Relaxed structures: Y2AgGa

In Y2AgGa at 6 GPa, every Y atom was replaced by La, Nd or Lu. Each began in the structure of Y2AgGa, and the atoms and the lattice relaxed at 6 GPa within its symmetry.

La2AgGa (P4/mmm), at 6 GPa, relaxed in PBEsol (VASP):
{"group": "P4/mmm", "cell": {"a": 3.531, "c": 7.61}, "sites": [["Ag", "1c", 0.5, 0.5, 0], ["Ga", "1d", 0.5, 0.5, 0.5], ["La", "2g", 0, 0, 0.2569]]}

Nd2AgGa (P4/mmm), at 6 GPa, spin-polarized, relaxed in PBEsol (VASP):
{"group": "P4/mmm", "cell": {"a": 3.466, "c": 7.372}, "sites": [["Ag", "1c", 0.5, 0.5, 0], ["Ga", "1d", 0.5, 0.5, 0.5], ["Nd", "2g", 0, 0, 0.2601]]}

Lu2AgGa (P4/mmm), at 6 GPa, relaxed in PBEsol (VASP):
{"group": "P4/mmm", "cell": {"a": 3.334, "c": 7.05}, "sites": [["Ag", "1c", 0.5, 0.5, 0], ["Ga", "1d", 0.5, 0.5, 0.5], ["Lu", "2g", 0, 0, 0.2538]]}
